Computed properties of Pb2Zn2SnSe5 (R3m)

This crystal was modelled from Pb2Cd2SnSe5 (R-3m; itself made from Pb4SnTe5 by substitution) by rearranging the Sn and Pb atoms into a pattern of space group R3m, then replacing Cd by Zn.

We optimised the atoms and lattice with plane-wave PBEsol in VASP, keeping the symmetry. For comparison we relaxed it with the machine-learned potential PET-MAD-S 1.6.

Computing times, on virtual CPUs of a shared Intel Xeon server
Method | k-points | One run
PBEsol (VASP) | 8×8×8 | 4 min on 16 CPUs
PET-MAD-S 1.6 | n/a | 1.4 s on 1 CPU
One run is the wall time to compute the 20-atom cell from scratch, at fixed geometry with those k-points, plus any analysis of its bands, orbitals and charges, which differs between methods.

A machine-learned potential finds that this structure, once disturbed, distorts and gains at least 81 meV per atom. The density of states is a broadened average over interpolated bands, and can be 20% or more from the value at the Fermi level itself.

data_Pb2Zn2SnSe5
_symmetry_space_group_name_H-M 'R3m'
_symmetry_Int_Tables_number 160
_cell_length_a 4.044
_cell_length_b 4.044
_cell_length_c 100.323
_cell_angle_alpha 90
_cell_angle_beta 90
_cell_angle_gamma 120
loop_
_atom_site_label
_atom_site_fract_x
_atom_site_fract_y
_atom_site_fract_z
Se1 0 0 0.1481
Se2 0 0 0.6484
Se3 0 0 0.7496
Se4 0 0 0.2496
Se5 0 0 0.4543
Se6 0 0 0.9545
Se7 0 0 0.3509
Se8 0 0 0.8533
Se9 0 0 0.0448
Se10 0 0 0.5472
Zn1 0 0 0.698
Zn2 0 0 0.1999
Zn3 0 0 0.801
Zn4 0 0 0.301
Sn1 0 0 0.9996
Pb1 0 0 0.5005
Pb2 0 0 0.3975
Sn2 0 0 0.8985
Pb3 0 0 0.1016
Pb4 0 0 0.6016

Property | PBEsol | PET-MAD-S 1.6
Formation energy (eV/atom) | −0.432 | −0.553
Volume per atom (Å³) | 23.69 | 26.98
Density of states within 0.4 eV of E_F (states/eV per atom) | 0.14 | n/a

It has no band gap in PBEsol.

At 0 K, PET-MAD-S 1.6 finds it unstable, with imaginary vibration at the zone centre (down to 26i cm⁻¹).